Relaxed structures: ScGe2SbTe5

Hydrostatic pressure was applied to ScGe2SbTe5. The atoms and the lattice relaxed at each pressure.

ScGe2SbTe5 (P3m1), relaxed in LDA (SIESTA):
{"group": "P3m1", "cell": {"a": 4.168, "c": 16.807}, "sites": [["Ge", "1b", "1/3", "2/3", 0.1033], ["Ge", "1c", "2/3", "1/3", 0.898], ["Sb", "1a", 0, 0, 0.3252], ["Sc", "1a", 0, 0, 0.6811], ["Te", "1a", 0, 0, 0.9928], ["Te", "1b", "1/3", "2/3", 0.427], ["Te", "1b", "1/3", "2/3", 0.7855], ["Te", "1c", "2/3", "1/3", 0.1973], ["Te", "1c", "2/3", "1/3", 0.5898]]}

ScGe2SbTe5 (P3m1), at 1 GPa, relaxed in r2SCAN+rVV10 (VASP):
{"group": "P3m1", "cell": {"a": 4.178, "c": 16.93}, "sites": [["Ge", "1b", "1/3", "2/3", 0.1028], ["Ge", "1c", "2/3", "1/3", 0.9], ["Sb", "1a", 0, 0, 0.3221], ["Sc", "1a", 0, 0, 0.6831], ["Te", "1a", 0, 0, 0.9937], ["Te", "1b", "1/3", "2/3", 0.422], ["Te", "1b", "1/3", "2/3", 0.7893], ["Te", "1c", "2/3", "1/3", 0.1955], ["Te", "1c", "2/3", "1/3", 0.5914]]}

ScGe2SbTe5 (P3m1), at 1 GPa, relaxed in LDA (SIESTA):
{"group": "P3m1", "cell": {"a": 4.142, "c": 16.698}, "sites": [["Ge", "1b", "1/3", "2/3", 0.1034], ["Ge", "1c", "2/3", "1/3", 0.8978], ["Sb", "1a", 0, 0, 0.3258], ["Sc", "1a", 0, 0, 0.6805], ["Te", "1a", 0, 0, 0.9929], ["Te", "1b", "1/3", "2/3", 0.4284], ["Te", "1b", "1/3", "2/3", 0.7851], ["Te", "1c", "2/3", "1/3", 0.1977], ["Te", "1c", "2/3", "1/3", 0.5884]]}

ScGe2SbTe5 (P3m1), at 2 GPa, relaxed in r2SCAN+rVV10 (VASP):
{"group": "P3m1", "cell": {"a": 4.152, "c": 16.807}, "sites": [["Ge", "1b", "1/3", "2/3", 0.1029], ["Ge", "1c", "2/3", "1/3", 0.8998], ["Sb", "1a", 0, 0, 0.3231], ["Sc", "1a", 0, 0, 0.6824], ["Te", "1a", 0, 0, 0.9937], ["Te", "1b", "1/3", "2/3", 0.4238], ["Te", "1b", "1/3", "2/3", 0.7887], ["Te", "1c", "2/3", "1/3", 0.196], ["Te", "1c", "2/3", "1/3", 0.5896]]}

ScGe2SbTe5 (P3m1), at 2 GPa, relaxed in LDA (SIESTA):
{"group": "P3m1", "cell": {"a": 4.118, "c": 16.607}, "sites": [["Ge", "1b", "1/3", "2/3", 0.1033], ["Ge", "1c", "2/3", "1/3", 0.8976], ["Sb", "1a", 0, 0, 0.3262], ["Sc", "1a", 0, 0, 0.6802], ["Te", "1a", 0, 0, 0.993], ["Te", "1b", "1/3", "2/3", 0.4294], ["Te", "1b", "1/3", "2/3", 0.785], ["Te", "1c", "2/3", "1/3", 0.198], ["Te", "1c", "2/3", "1/3", 0.5873]]}

ScGe2SbTe5 (P3m1), at 3 GPa, relaxed in r2SCAN+rVV10 (VASP):
{"group": "P3m1", "cell": {"a": 4.129, "c": 16.704}, "sites": [["Ge", "1b", "1/3", "2/3", 0.103], ["Ge", "1c", "2/3", "1/3", 0.8996], ["Sb", "1a", 0, 0, 0.3237], ["Sc", "1a", 0, 0, 0.6819], ["Te", "1a", 0, 0, 0.9938], ["Te", "1b", "1/3", "2/3", 0.4251], ["Te", "1b", "1/3", "2/3", 0.7884], ["Te", "1c", "2/3", "1/3", 0.1963], ["Te", "1c", "2/3", "1/3", 0.5882]]}

ScGe2SbTe5 (P3m1), at 3 GPa, relaxed in rev-vdW-DF2 (VASP):
{"group": "P3m1", "cell": {"a": 4.133, "c": 16.714}, "sites": [["Ge", "1b", "1/3", "2/3", 0.1037], ["Ge", "1c", "2/3", "1/3", 0.8981], ["Sb", "1a", 0, 0, 0.326], ["Sc", "1a", 0, 0, 0.6804], ["Te", "1a", 0, 0, 0.9932], ["Te", "1b", "1/3", "2/3", 0.4288], ["Te", "1b", "1/3", "2/3", 0.7856], ["Te", "1c", "2/3", "1/3", 0.1978], ["Te", "1c", "2/3", "1/3", 0.5864]]}

ScGe2SbTe5 (P3m1), at 3 GPa, relaxed in LDA (SIESTA):
{"group": "P3m1", "cell": {"a": 4.096, "c": 16.526}, "sites": [["Ge", "1b", "1/3", "2/3", 0.1033], ["Ge", "1c", "2/3", "1/3", 0.8974], ["Sb", "1a", 0, 0, 0.3265], ["Sc", "1a", 0, 0, 0.68], ["Te", "1a", 0, 0, 0.993], ["Te", "1b", "1/3", "2/3", 0.4303], ["Te", "1b", "1/3", "2/3", 0.7849], ["Te", "1c", "2/3", "1/3", 0.1982], ["Te", "1c", "2/3", "1/3", 0.5864]]}
